Relaxed structures: W3MoSe6Te2

In W3MoSe6Te2, one Te atom in 8 (site 2 of 2) was replaced by Cl, As or Sb. All runs used one cell of 48 atoms, in which the atoms and the lattice relaxed.

W3MoSe6Te2 (P3m1), relaxed in PBE+D3(BJ) (VASP):
{"group": "P3m1", "cell": {"a": 3.334, "c": 26.043}, "sites": [["Mo", "1b", "1/3", "2/3", 0.8781], ["Se", "1b", "1/3", "2/3", 0.0575], ["Se", "1b", "1/3", "2/3", 0.1855], ["Se", "1b", "1/3", "2/3", 0.6992], ["Se", "1c", "2/3", "1/3", 0.3011], ["Se", "1c", "2/3", "1/3", 0.8145], ["Se", "1c", "2/3", "1/3", 0.9417], ["Te", "1b", "1/3", "2/3", 0.5625], ["Te", "1c", "2/3", "1/3", 0.4379], ["W", "1b", "1/3", "2/3", 0.3647], ["W", "1c", "2/3", "1/3", 0.1215], ["W", "1c", "2/3", "1/3", 0.6357]]}

Cl substituting for Te (site 2 of 2) in W3MoSe6Te2 (P3m1), 1 in 8, spin-polarized, relaxed in PBE+D3(BJ) (VASP):
{"group": "P3m1", "cell": {"a": 6.638, "c": 26.098}, "sites": [["Cl", "1a", 0, 0, 0.5643], ["Mo", "1b", "1/3", "2/3", 0.122], ["Mo", "3d", 0.3333, 0.1666, 0.122], ["Se", "1a", 0, 0, 0.0584], ["Se", "1a", 0, 0, 0.1857], ["Se", "1a", 0, 0, 0.706], ["Se", "1b", "1/3", "2/3", 0.3007], ["Se", "1b", "1/3", "2/3", 0.8144], ["Se", "1b", "1/3", "2/3", 0.9429], ["Se", "3d", 0, 0.5, 0.1856], ["Se", "3d", 0.3332, 0.1666, 0.9428], ["Se", "3d", 0.3337, 0.1669, 0.3007], ["Se", "3d", 0.3341, 0.1671, 0.8147], ["Se", "3d", 0.5, 0, 0.0583], ["Se", "3d", 0.5048, 0.0096, 0.6955], ["Te", "1b", "1/3", "2/3", 0.4378], ["Te", "3d", 0.3325, 0.1663, 0.4376], ["Te", "3d", 0.5013, 0.0026, 0.5622], ["W", "1a", 0, 0, 0.3641], ["W", "1a", 0, 0, 0.8786], ["W", "1b", "1/3", "2/3", 0.6348], ["W", "3d", 0.0001, 0.5001, 0.3644], ["W", "3d", 0.0004, 0.5002, 0.8788], ["W", "3d", 0.2975, 0.1487, 0.6342]]}

As substituting for Te (site 2 of 2) in W3MoSe6Te2 (P3m1), 1 in 8, relaxed in PBE+D3(BJ) (VASP):
{"group": "P3m1", "cell": {"a": 6.656, "c": 25.885}, "sites": [["As", "1a", 0, 0, 0.5647], ["Mo", "1b", "1/3", "2/3", 0.1225], ["Mo", "3d", 0.3333, 0.1667, 0.1225], ["Se", "1a", 0, 0, 0.0585], ["Se", "1a", 0, 0, 0.1865], ["Se", "1a", 0, 0, 0.7008], ["Se", "1b", "1/3", "2/3", 0.3014], ["Se", "1b", "1/3", "2/3", 0.8131], ["Se", "1b", "1/3", "2/3", 0.9421], ["Se", "3d", 0, 0.5, 0.1865], ["Se", "3d", 0.3333, 0.1667, 0.9421], ["Se", "3d", 0.3335, 0.1667, 0.3012], ["Se", "3d", 0.3336, 0.1668, 0.8132], ["Se", "3d", 0.5, 0, 0.0585], ["Se", "3d", 0.5011, 0.0021, 0.6971], ["Te", "1b", "1/3", "2/3", 0.4387], ["Te", "3d", 0.3322, 0.1661, 0.4392], ["Te", "3d", 0.5004, 0.0007, 0.5612], ["W", "1a", 0, 0, 0.365], ["W", "1a", 0, 0, 0.8776], ["W", "1b", "1/3", "2/3", 0.6345], ["W", "3d", 0.0001, 0.5001, 0.8776], ["W", "3d", 0.3188, 0.1594, 0.6338], ["W", "3d", 0.5004, 0.0008, 0.3651]]}

Sb substituting for Te (site 2 of 2) in W3MoSe6Te2 (P3m1), 1 in 8, spin-polarized, relaxed in PBE+D3(BJ) (VASP):
{"group": "P3m1", "cell": {"a": 6.661, "c": 25.978}, "sites": [["Mo", "1b", "1/3", "2/3", 0.1223], ["Mo", "3d", 0.3333, 0.1667, 0.1222], ["Sb", "1a", 0, 0, 0.5573], ["Se", "1a", 0, 0, 0.0585], ["Se", "1a", 0, 0, 0.186], ["Se", "1a", 0, 0, 0.7009], ["Se", "1b", "1/3", "2/3", 0.3002], ["Se", "1b", "1/3", "2/3", 0.8141], ["Se", "1b", "1/3", "2/3", 0.9425], ["Se", "3d", 0, 0.5, 0.0585], ["Se", "3d", 0.3329, 0.1665, 0.3003], ["Se", "3d", 0.3333, 0.1667, 0.9425], ["Se", "3d", 0.3334, 0.1667, 0.8142], ["Se", "3d", 0.5, 0, 0.186], ["Se", "3d", 0.5008, 0.0015, 0.6989], ["Te", "1b", "1/3", "2/3", 0.4375], ["Te", "3d", 0.334, 0.167, 0.4376], ["Te", "3d", 0.5, 0.0001, 0.5627], ["W", "1a", 0, 0, 0.3641], ["W", "1a", 0, 0, 0.8783], ["W", "1b", "1/3", "2/3", 0.6359], ["W", "3d", 0.0001, 0.5, 0.8783], ["W", "3d", 0.0001, 0.5001, 0.3638], ["W", "3d", 0.3247, 0.1624, 0.6359]]}
